Tetragonal Y4ZnGe3 from first principles

Y4ZnGe3 was built from Y4ZnGa3 (P4/mmm) by replacing Ga by Ge.

Method
The geometry is from r2SCAN (our DFT code, 500 eV cutoff) under symmetry constraints. Single-point runs followed with the hybrid HSE06 (our DFT code). Values from PBEsol (our DFT code) and the machine-learned potential PET-OMat-S follow a separate relaxation.

Computing times, on virtual CPUs of a shared AMD EPYC server
Method | k-points | One run
r2SCAN (our DFT code) | 7×7×5 | 43 s on 1 CPU
PBEsol (our DFT code) | 7×7×5 | 20 s on 1 CPU
mBEEF (VASP) | 7×7×5 | not given
rSCAN (GPAW) | 7×7×5 | not given
HSE06 (our DFT code) | 6×6×4 | 54 s on 4 CPUs
HISS (our DFT code) | 6×6×4 | 48 s on 4 CPUs
PET-OMat-S | n/a | under 1 s on 1 CPU
One run is the wall time to compute the 8-atom cell from scratch, at fixed geometry with those k-points, plus any analysis of its bands, orbitals and charges, which differs between methods.

HSE06 tends to make a metal's bands too wide and its moments too large, so a GGA is often nearer to measurement. The density of states is a broadened average over interpolated bands, and can be 20% or more from the value at the Fermi level itself.

Structure
The crystal is tetragonal (P4/mmm). Its primitive cell in extended XYZ format, in Å:
8
Lattice="4.8041 0 0 0 4.8041 0 0 0 7.8011" pbc="T T T"
Zn 0 0 0
Ge 0 0 3.901
Ge 2.402 2.402 0
Ge 2.402 2.402 3.901
Y 0 2.402 1.95
Y 0 2.402 5.851
Y 2.402 0 1.95
Y 2.402 0 5.851

Properties
Property | r2SCAN | HSE06 | PBEsol | PET-OMat-S
Formation energy (eV/atom) | −0.636 | n/a | −0.638 | −0.599
Volume per atom (Å³) | 22.51 | n/a | 21.68 | 22.73
Bulk modulus (GPa) | n/a | n/a | 74 | 66
Density of states at E_F (states/eV per atom) | 0.67 | 0.56 | 0.75 | n/a
Shear modulus (GPa) | n/a | n/a | 27 | 14
Debye temperature from elasticity (K) | n/a | n/a | 250 | 182
Highest phonon at Γ (cm⁻¹) | n/a | n/a | 212 | 199

It has no band gap in r2SCAN, and the states at the Fermi level are mainly Y d and Ge p. It has none in HSE06 or HISS either.

Stability
At 0 K, PBEsol finds an imaginary vibration in a supercell of 64 atoms, which may only come from too few k-points.